Relaxed structures: Pb4S2SeTe

In Pb4S2SeTe, every Pb atom was replaced by Zn, Ge, Cd or Sn. Each began in the structure of Pb4S2SeTe, and the atoms and the lattice relaxed within its symmetry.

Pb4S2SeTe (R3m), relaxed in r2SCAN (VASP):
{"group": "R3m", "cell": {"a": 4.359, "c": 42.66}, "sites": [["Pb", "3a", 0, 0, 0.1291], ["Pb", "3a", 0, 0, 0.368], ["Pb", "3a", 0, 0, 0.6238], ["Pb", "3a", 0, 0, 0.8794], ["S", "3a", 0, 0, 0.2514], ["S", "3a", 0, 0, 0.996], ["Se", "3a", 0, 0, 0.5039], ["Te", "3a", 0, 0, 0.7484]]}

Zn4S2SeTe (R3m), unstable to distortion according to a learned potential, relaxed in r2SCAN (VASP):
{"group": "R3m", "cell": {"a": 3.717, "c": 37.321}, "sites": [["S", "3a", 0, 0, 0.0042], ["S", "3a", 0, 0, 0.7482], ["Se", "3a", 0, 0, 0.4953], ["Te", "3a", 0, 0, 0.2513], ["Zn", "3a", 0, 0, 0.1196], ["Zn", "3a", 0, 0, 0.3777], ["Zn", "3a", 0, 0, 0.6354], ["Zn", "3a", 0, 0, 0.8682]]}

Ge4S2SeTe (R3m), relaxed in r2SCAN (VASP):
{"group": "R3m", "cell": {"a": 3.911, "c": 42.399}, "sites": [["Ge", "3a", 0, 0, 0.1162], ["Ge", "3a", 0, 0, 0.3714], ["Ge", "3a", 0, 0, 0.6251], ["Ge", "3a", 0, 0, 0.866], ["S", "3a", 0, 0, 0.0102], ["S", "3a", 0, 0, 0.7551], ["Se", "3a", 0, 0, 0.5013], ["Te", "3a", 0, 0, 0.2547]]}

Ge4S2SeTe (R3m), relaxed in PBEsol (VASP) (doubtful: it relaxed to a cell whose proportions differ from the given one's by over 8%):
{"group": "R3m", "cell": {"a": 3.911, "c": 39.009}, "sites": [["Ge", "3a", 0, 0, 0.1319], ["Ge", "3a", 0, 0, 0.3703], ["Ge", "3a", 0, 0, 0.6264], ["Ge", "3a", 0, 0, 0.8826], ["S", "3a", 0, 0, 0.2484], ["S", "3a", 0, 0, 0.9925], ["Se", "3a", 0, 0, 0.5017], ["Te", "3a", 0, 0, 0.7462]]}

Cd4S2SeTe (R3m), relaxed in r2SCAN (VASP):
{"group": "R3m", "cell": {"a": 4.004, "c": 39.619}, "sites": [["Cd", "3a", 0, 0, 0.1299], ["Cd", "3a", 0, 0, 0.3671], ["Cd", "3a", 0, 0, 0.6233], ["Cd", "3a", 0, 0, 0.8797], ["S", "3a", 0, 0, 0.2516], ["S", "3a", 0, 0, 0.9956], ["Se", "3a", 0, 0, 0.5044], ["Te", "3a", 0, 0, 0.7485]]}

Cd4S2SeTe (R3m), relaxed in PBEsol (VASP):
{"group": "R3m", "cell": {"a": 3.946, "c": 39.478}, "sites": [["Cd", "3a", 0, 0, 0.12], ["Cd", "3a", 0, 0, 0.377], ["Cd", "3a", 0, 0, 0.6337], ["Cd", "3a", 0, 0, 0.8695], ["S", "3a", 0, 0, 0.0044], ["S", "3a", 0, 0, 0.7483], ["Se", "3a", 0, 0, 0.4955], ["Te", "3a", 0, 0, 0.2515]]}

Sn4S2SeTe (R3m), unstable to distortion according to a learned potential, relaxed in r2SCAN (VASP):
{"group": "R3m", "cell": {"a": 4.233, "c": 42.613}, "sites": [["S", "3a", 0, 0, 0.0076], ["S", "3a", 0, 0, 0.7522], ["Se", "3a", 0, 0, 0.499], ["Sn", "3a", 0, 0, 0.1176], ["Sn", "3a", 0, 0, 0.3732], ["Sn", "3a", 0, 0, 0.6288], ["Sn", "3a", 0, 0, 0.868], ["Te", "3a", 0, 0, 0.2536]]}

Sn4S2SeTe (R3m), held on the lattice of Pb4S2SeTe, relaxed in r2SCAN (VASP):
{"group": "R3m", "cell": {"a": 4.358, "c": 42.669}, "sites": [["S", "3a", 0, 0, 0.2467], ["S", "3a", 0, 0, 0.9914], ["Se", "3a", 0, 0, 0.5], ["Sn", "3a", 0, 0, 0.1329], ["Sn", "3a", 0, 0, 0.3722], ["Sn", "3a", 0, 0, 0.6278], ["Sn", "3a", 0, 0, 0.8833], ["Te", "3a", 0, 0, 0.7457]]}
